Relaxed structures: CoAl2

Hydrostatic pressure was applied to CoAl2. The atoms and the lattice relaxed at each pressure.

CoAl2 (P-3m1), at 2 GPa, spin-polarized, relaxed in PBEsol (VASP):
{"group": "P-3m1", "cell": {"a": 2.743, "c": 6.038}, "sites": [["Al", "2d", "1/3", "2/3", 0.8028], ["Co", "1b", 0, 0, 0.5]]}

CoAl2 (P-3m1), at 4 GPa, spin-polarized, relaxed in PBEsol (VASP):
{"group": "P-3m1", "cell": {"a": 2.728, "c": 6.014}, "sites": [["Al", "2d", "1/3", "2/3", 0.8036], ["Co", "1b", 0, 0, 0.5]]}

CoAl2 (P-3m1), at 8 GPa, spin-polarized, relaxed in PBEsol (VASP):
{"group": "P-3m1", "cell": {"a": 2.702, "c": 5.97}, "sites": [["Al", "2d", "1/3", "2/3", 0.8049], ["Co", "1b", 0, 0, 0.5]]}
